Relaxed structures: Ag2CuPSe4

In Ag2CuPSe4, one P atom in 5 was replaced by Si, Ge or As. All runs used one cell of 40 atoms, in which the atoms and the lattice relaxed.

Ag2CuPSe4 (I-4), relaxed in r2SCAN+SOC:
{"group": "I-4", "cell": {"a": 5.934, "c": 10.594}, "sites": [["Ag", "2a", 0, 0, 0], ["Ag", "2c", 0, 0.5, 0.25], ["Cu", "2b", 0, 0, 0.5], ["P", "2d", 0, 0.5, 0.75], ["Se", "8g", 0.2021, 0.7353, 0.6274]]}

Si substituting for P in Ag2CuPSe4 (I-4), 1 in 5, relaxed in r2SCAN:
{"group": "I-4", "cell": {"a": 13.246, "c": 10.631}, "sites": [["Ag", "2a", 0, 0, 0], ["Ag", "2d", 0, 0.5, 0.75], ["Ag", "8g", 0.099, 0.8025, 0.2483], ["Ag", "8g", 0.0991, 0.2957, 0.4983], ["Cu", "2c", 0, 0.5, 0.25], ["Cu", "8g", 0.0989, 0.7968, 0.7517], ["P", "8g", 0.1001, 0.3009, 0.0014], ["Se", "8g", 0.0338, 0.1368, 0.6248], ["Se", "8g", 0.0362, 0.6634, 0.8824], ["Se", "8g", 0.0655, 0.6351, 0.3742], ["Se", "8g", 0.068, 0.1649, 0.1233], ["Se", "8g", 0.2329, 0.7334, 0.6234], ["Si", "2b", 0, 0, 0.5]]}

Si substituting for P in Ag2CuPSe4 (I-4), 1 in 5, relaxed in PBEsol:
{"group": "I-4", "cell": {"a": 13.006, "c": 10.692}, "sites": [["Ag", "2b", 0, 0, 0.5], ["Ag", "2c", 0, 0.5, 0.25], ["Ag", "8g", 0.0989, 0.2028, 0.7517], ["Ag", "8g", 0.0991, 0.6981, 0.0022], ["Cu", "2a", 0, 0, 0], ["Cu", "8g", 0.099, 0.7031, 0.4986], ["P", "8g", 0.1004, 0.1994, 0.2488], ["Se", "8g", 0.0357, 0.3609, 0.6247], ["Se", "8g", 0.0383, 0.8378, 0.3692], ["Se", "8g", 0.063, 0.8633, 0.8765], ["Se", "8g", 0.0665, 0.3379, 0.1258], ["Se", "8g", 0.2347, 0.7633, 0.626], ["Si", "2d", 0, 0.5, 0.75]]}

Si substituting for P in Ag2CuPSe4 (I-4), 1 in 5, relaxed in r2SCAN+SOC:
{"group": "I-4", "cell": {"a": 13.243, "c": 10.635}, "sites": [["Ag", "2a", 0, 0, 0], ["Ag", "2d", 0, 0.5, 0.75], ["Ag", "8g", 0.0989, 0.2958, 0.4986], ["Ag", "8g", 0.099, 0.8021, 0.2479], ["Cu", "2c", 0, 0.5, 0.25], ["Cu", "8g", 0.0988, 0.7969, 0.7512], ["P", "8g", 0.1001, 0.3009, 0.0013], ["Se", "8g", 0.0342, 0.1367, 0.6249], ["Se", "8g", 0.0362, 0.6635, 0.8823], ["Se", "8g", 0.0654, 0.6351, 0.3743], ["Se", "8g", 0.0681, 0.1649, 0.1233], ["Se", "8g", 0.2329, 0.7336, 0.6233], ["Si", "2b", 0, 0, 0.5]]}

Ge substituting for P in Ag2CuPSe4 (I-4), 1 in 5, relaxed in r2SCAN:
{"group": "I-4", "cell": {"a": 13.242, "c": 10.7}, "sites": [["Ag", "2b", 0, 0, 0.5], ["Ag", "2d", 0, 0.5, 0.75], ["Ag", "8g", 0.098, 0.7969, 0.2484], ["Ag", "8g", 0.0993, 0.3008, 0.9932], ["Cu", "2a", 0, 0, 0], ["Cu", "8g", 0.0977, 0.2952, 0.5036], ["Ge", "2c", 0, 0.5, 0.25], ["P", "8g", 0.1012, 0.8014, 0.752], ["Se", "8g", 0.0354, 0.1623, 0.6342], ["Se", "8g", 0.0367, 0.6411, 0.3803], ["Se", "8g", 0.0653, 0.1355, 0.1232], ["Se", "8g", 0.0692, 0.6649, 0.8726], ["Se", "8g", 0.2312, 0.2348, 0.3721]]}

Ge substituting for P in Ag2CuPSe4 (I-4), 1 in 5, relaxed in PBEsol:
{"group": "I-4", "cell": {"a": 13.014, "c": 10.741}, "sites": [["Ag", "2b", 0, 0, 0.5], ["Ag", "2c", 0, 0.5, 0.25], ["Ag", "8g", 0.0976, 0.2019, 0.7514], ["Ag", "8g", 0.0995, 0.6999, 0.0074], ["Cu", "2a", 0, 0, 0], ["Cu", "8g", 0.0979, 0.7047, 0.4964], ["Ge", "2d", 0, 0.5, 0.75], ["P", "8g", 0.1016, 0.1989, 0.2482], ["Se", "8g", 0.0373, 0.839, 0.3674], ["Se", "8g", 0.0386, 0.3566, 0.6188], ["Se", "8g", 0.0629, 0.8629, 0.8776], ["Se", "8g", 0.0676, 0.3378, 0.1265], ["Se", "8g", 0.2329, 0.7616, 0.6272]]}

Ge substituting for P in Ag2CuPSe4 (I-4), 1 in 5, relaxed in r2SCAN+SOC:
{"group": "I-4", "cell": {"a": 13.244, "c": 10.695}, "sites": [["Ag", "2b", 0, 0, 0.5], ["Ag", "2d", 0, 0.5, 0.75], ["Ag", "8g", 0.0979, 0.797, 0.2485], ["Ag", "8g", 0.0992, 0.3005, 0.9927], ["Cu", "2a", 0, 0, 0], ["Cu", "8g", 0.0975, 0.2952, 0.5031], ["Ge", "2c", 0, 0.5, 0.25], ["P", "8g", 0.1012, 0.8013, 0.752], ["Se", "8g", 0.0354, 0.1624, 0.6341], ["Se", "8g", 0.0371, 0.641, 0.3804], ["Se", "8g", 0.0653, 0.1355, 0.1233], ["Se", "8g", 0.0694, 0.6649, 0.8726], ["Se", "8g", 0.2313, 0.2349, 0.3722]]}

As substituting for P in Ag2CuPSe4 (I-4), 1 in 5, relaxed in r2SCAN:
{"group": "I-4", "cell": {"a": 13.289, "c": 10.657}, "sites": [["Ag", "2b", 0, 0, 0.5], ["Ag", "2d", 0, 0.5, 0.75], ["Ag", "8g", 0.0982, 0.7994, 0.2495], ["Ag", "8g", 0.0995, 0.2982, 0.9928], ["As", "2c", 0, 0.5, 0.25], ["Cu", "2a", 0, 0, 0], ["Cu", "8g", 0.0981, 0.2965, 0.5036], ["P", "8g", 0.1015, 0.8008, 0.751], ["Se", "8g", 0.034, 0.1638, 0.6315], ["Se", "8g", 0.0371, 0.6405, 0.3816], ["Se", "8g", 0.0657, 0.1343, 0.1252], ["Se", "8g", 0.0685, 0.6654, 0.8715], ["Se", "8g", 0.2316, 0.2356, 0.3716]]}

As substituting for P in Ag2CuPSe4 (I-4), 1 in 5, relaxed in PBEsol:
{"group": "I-4", "cell": {"a": 13.07, "c": 10.695}, "sites": [["Ag", "2a", 0, 0, 0], ["Ag", "2c", 0, 0.5, 0.25], ["Ag", "8g", 0.098, 0.3001, 0.4999], ["Ag", "8g", 0.0997, 0.7983, 0.7566], ["As", "2b", 0, 0, 0.5], ["Cu", "2d", 0, 0.5, 0.75], ["Cu", "8g", 0.099, 0.7966, 0.2464], ["P", "8g", 0.1017, 0.3007, 0.9989], ["Se", "8g", 0.0362, 0.6623, 0.12], ["Se", "8g", 0.0388, 0.1438, 0.367], ["Se", "8g", 0.0629, 0.6361, 0.6261], ["Se", "8g", 0.0667, 0.1627, 0.8772], ["Se", "8g", 0.2335, 0.7389, 0.3776]]}

As substituting for P in Ag2CuPSe4 (I-4), 1 in 5, relaxed in r2SCAN+SOC:
{"group": "I-4", "cell": {"a": 13.284, "c": 10.661}, "sites": [["Ag", "2a", 0, 0, 0], ["Ag", "2d", 0, 0.5, 0.75], ["Ag", "8g", 0.0981, 0.2994, 0.4993], ["Ag", "8g", 0.0995, 0.7981, 0.2424], ["As", "2b", 0, 0, 0.5], ["Cu", "2c", 0, 0.5, 0.25], ["Cu", "8g", 0.0978, 0.7964, 0.7536], ["P", "8g", 0.1015, 0.3008, 0.0011], ["Se", "8g", 0.0341, 0.6637, 0.8816], ["Se", "8g", 0.0374, 0.1405, 0.6316], ["Se", "8g", 0.0656, 0.6344, 0.375], ["Se", "8g", 0.0686, 0.1654, 0.1215], ["Se", "8g", 0.2315, 0.7357, 0.6216]]}
